Relaxed structures: SnGe2Te3

In SnGe2Te3, every Te atom was replaced by S or Se. Each began in the structure of SnGe2Te3, and the atoms and the lattice relaxed within its symmetry.

SnGe2Te3 (P-3m1), unstable to distortion according to a learned potential, relaxed in PBE (GPAW):
{"group": "P-3m1", "cell": {"a": 4.329, "c": 10.639}, "sites": [["Ge", "2d", "1/3", "2/3", 0.6589], ["Sn", "1a", 0, 0, 0], ["Te", "1b", 0, 0, 0.5], ["Te", "2d", "1/3", "2/3", 0.1829]]}

SnGe2S3 (P-3m1), unstable to distortion according to a learned potential, relaxed in PBE (GPAW):
{"group": "P-3m1", "cell": {"a": 3.928, "c": 9.676}, "sites": [["Ge", "2d", "1/3", "2/3", 0.6578], ["S", "1b", 0, 0, 0.5], ["S", "2d", "1/3", "2/3", 0.1837], ["Sn", "1a", 0, 0, 0]]}

SnGe2Se3 (P-3m1), unstable to distortion according to a learned potential, relaxed in PBE (GPAW):
{"group": "P-3m1", "cell": {"a": 4.087, "c": 10.051}, "sites": [["Ge", "2d", "1/3", "2/3", 0.6584], ["Se", "1b", 0, 0, 0.5], ["Se", "2d", "1/3", "2/3", 0.1829], ["Sn", "1a", 0, 0, 0]]}
